Ni2AgCu (Fm-3m)

Ni2AgCu was built from Pt2AgCu (Fm-3m; itself made from Pt2CuZn by substitution) by replacing Pt by Ni.

VASP relaxed the cell in PBEsol, with PBE PAW potentials (Ni, Cu, Ag), a 500 eV cutoff, Gaussian smearing of 0.1 eV. A copy was also relaxed with the machine-learned potential PET-OMat-S.

Computing times, on virtual CPUs of a shared server
Method | k-points | One run
PBEsol (VASP) | 10×10×10 | 81 s on 1 CPU
PET-OMat-S | n/a | under 1 s on 1 CPU
One run is the wall time to compute the 4-atom cell from scratch, at fixed geometry with those k-points, plus any analysis of its bands, orbitals and charges, which differs between methods.

A machine-learned potential finds that this structure, once disturbed, distorts and gains at least 50 meV per atom. The density of states is a broadened average over interpolated bands, and can be 20% or more from the value at the Fermi level itself. The orbitals' densities at the program's own Fermi level add up to more than the PBEsol density of states. Two such values in three are over 10% too low, and some by half. The Fermi velocity is from interpolated bands, which at times puts it 10 to 20% too low. The spins were started parallel, and another order may lie lower.

data_Ni2AgCu
_symmetry_space_group_name_H-M 'Fm-3m'
_symmetry_Int_Tables_number 225
_cell_length_a 5.804
_cell_length_b 5.804
_cell_length_c 5.804
_cell_angle_alpha 90
_cell_angle_beta 90
_cell_angle_gamma 90
loop_
_atom_site_label
_atom_site_fract_x
_atom_site_fract_y
_atom_site_fract_z
Cu1 0 0 0
Ag1 0 0 0.5
Ni1 0.25 0.25 0.25

Formation energy (eV/atom): PBEsol gives 0.246, PET-OMat-S gives 0.244
Spin moment per atom (μB): PBEsol gives 0.10
Volume per atom (Å³): PBEsol gives 12.22, PET-OMat-S gives 12.76
Density of states at E_F (states/eV per atom): PBEsol gives 1.23
Mean Fermi velocity (10⁵ m/s): PBEsol gives 2.0

It has no band gap in PBEsol, and the states at the Fermi level are mainly Ni d.

At 0 K, PET-OMat-S finds almost no stiffness against one strain. In PBEsol it is unstable against its elements.